Relaxed structures: WReS2Te2

In WReS2Te2, every Re atom was replaced by Zr, Nb or Pt. Each began in the structure of WReS2Te2, and the atoms and the lattice relaxed within its symmetry.

WZrS2Te2 (P-6m2), relaxed in PBE+D3(BJ):
{"group": "P-6m2", "cell": {"a": 3.521, "c": 12.663}, "sites": [["S", "2g", 0, 0, 0.1243], ["Te", "2h", "1/3", "2/3", 0.3563], ["W", "1b", 0, 0, 0.5], ["Zr", "1c", "1/3", "2/3", 0]]}

WZrS2Te2 (P-6m2), held on the lattice of WReS2Te2, relaxed in PBE+D3(BJ):
{"group": "P-6m2", "cell": {"a": 3.378, "c": 12.642}, "sites": [["S", "2g", 0, 0, 0.1277], ["Te", "2h", "1/3", "2/3", 0.3512], ["W", "1b", 0, 0, 0.5], ["Zr", "1c", "1/3", "2/3", 0]]}
